Relaxed structures: Nb2InC

In Nb2InC, every In atom was replaced by Al or Zr. Each began in the structure of Nb2InC, and the atoms and the lattice relaxed within its symmetry.

Nb2ZrC (P63/mmc), unstable to distortion according to a learned potential, relaxed in r2SCAN (our DFT code):
{"group": "P6_3/mmc", "cell": {"a": 3.136, "c": 15.399}, "sites": [["C", "2a", 0, 0, 0], ["Nb", "4f", "1/3", "2/3", 0.0808], ["Zr", "2d", "1/3", "2/3", 0.75]]}

Nb2ZrC (P63/mmc), held on the lattice of Nb2InC, relaxed in PBEsol (our DFT code):
{"group": "P6_3/mmc", "cell": {"a": 3.159, "c": 14.328}, "sites": [["C", "2a", 0, 0, 0], ["Nb", "4f", "1/3", "2/3", 0.0832], ["Zr", "2d", "1/3", "2/3", 0.75]]}

Nb2ZrC (P63/mmc), held on the lattice of Nb2InC, relaxed in PBE (GPAW):
{"group": "P6_3/mmc", "cell": {"a": 3.187, "c": 14.458}, "sites": [["C", "2a", 0, 0, 0], ["Nb", "4f", "1/3", "2/3", 0.0824], ["Zr", "2d", "1/3", "2/3", 0.75]]}

Nb2ZrC (P63/mmc), held on the lattice of Nb2InC, relaxed in r2SCAN (our DFT code):
{"group": "P6_3/mmc", "cell": {"a": 3.18, "c": 14.45}, "sites": [["C", "2a", 0, 0, 0], ["Nb", "4f", "1/3", "2/3", 0.0832], ["Zr", "2d", "1/3", "2/3", 0.75]]}
